TiPd3Al2 (P-3m1)

TiPd3Al2 was built from TiNi3Al2 (P-3m1; itself made from NiAl by substitution) by replacing Ni by Pd.

We optimised the atoms and lattice with plane-wave PBEsol in VASP, keeping the symmetry. For comparison we relaxed it with the machine-learned potential PET-OMat-S.

Computing times, on virtual CPUs of a shared server
Method | k-points | One run
PBEsol (VASP) | 11×11×8 | not given
r2SCAN (Quantum ESPRESSO) | 11×11×8 | 8.2 min on 8 CPUs
PET-OMat-S | n/a | under 1 s on 1 CPU
One run is the wall time to compute the 6-atom cell from scratch, at fixed geometry with those k-points, plus any analysis of its bands, orbitals and charges, which differs between methods.

The density of states is a broadened average over interpolated bands, and can be 20% or more from the value at the Fermi level itself.

The crystal is trigonal, P-3m1 (No. 164), with a = 4.349 Å, c = 5.321 Å. Its sites are Al 2d (1/3, 2/3, 0.161); Ti 1b (0, 0, 1/2); Pd 2d (2/3, 1/3, 0.341), 1a (0, 0, 0).

At 0 K, PET-OMat-S finds no imaginary vibration in a supercell of 48 atoms.

Method | Formation energy (eV/atom) | Volume per atom (Å³) | Bulk modulus (GPa) | Density of states at E_F (states/eV per atom)
PBEsol | −0.809 | 14.52 | n/a | 0.38
PET-OMat-S | −0.770 | 15.05 | 148 | n/a

It has no band gap in PBEsol, and the states at the Fermi level are mainly Ti d and Pd d. The force field EAM disagrees on the volume per atom, giving 16.47 Å³.